Tetragonal BaCaSb from first principles

The starting structure is a calculated one from the Alexandria database (agm003605430).

How was it computed?
We optimised the atoms and lattice with plane-wave r2SCAN in our DFT code, keeping the symmetry. We then ran the hybrid HSE06 (our DFT code) on the result. For comparison we relaxed it with PBEsol (our DFT code) and r2SCAN+D3(BJ)+SOC (our DFT code).

Computing times, on virtual CPUs of a shared AMD EPYC server
Method | k-points | One run
r2SCAN (our DFT code) | 8×8×5 | 49 s on 1 CPU
r2SCAN (VASP) | 8×8×5 | not given
PBEsol (our DFT code) | 8×8×5 | 33 s on 1 CPU
r2SCAN-L (VASP) | 8×8×5 | not given
r2SCAN+D3(BJ)+SOC (our DFT code) | 8×8×5 | 1.9 min on 2 CPUs
HSE06 (our DFT code) | 8×8×5 | 65 s on 8 CPUs
One run is the wall time to compute the 6-atom cell from scratch, at fixed geometry with those k-points, plus any analysis of its bands, orbitals and charges, which differs between methods.

HSE06 tends to make a metal's bands too wide and its moments too large, so a GGA is often nearer to measurement. The density of states is a broadened average over interpolated bands, and can be 20% or more from the value at the Fermi level itself.

Where are the atoms?
The crystal is tetragonal (P4/nmm). Its primitive cell in fractional coordinates:
a, b, c = 4.995, 4.995, 8.959 Å; α, β, γ = 90°, 90°, 90°
Ca 0 0 0
Ca 0.5 0.5 0
Sb 0.5 0 0.7682
Sb 0 0.5 0.2318
Ba 0.5 0 0.3616
Ba 0 0.5 0.6384

What does the calculation predict?
Property | Method and value
Formation energy (eV/atom) | r2SCAN gives −1.013, PBEsol gives −0.876, r2SCAN+D3(BJ)+SOC gives −1.032
Volume per atom (Å³) | r2SCAN gives 37.26, PBEsol gives 35.61, r2SCAN+D3(BJ)+SOC gives 36.42
Bulk modulus (GPa) | PBEsol gives 30
Density of states at E_F (states/eV per atom) | r2SCAN gives 1.54, HSE06 gives 1.41, PBEsol gives 1.60, r2SCAN+D3(BJ)+SOC gives 1.49
Shear modulus (GPa) | PBEsol gives 7
Highest phonon at Γ (cm⁻¹) | PBEsol gives 204

It has no band gap in r2SCAN, and the states at the Fermi level are mainly Ba d and Ca d. It has none in HSE06 either.

What is known of its stability?
At 0 K, PBEsol finds no imaginary vibration at the zone centre.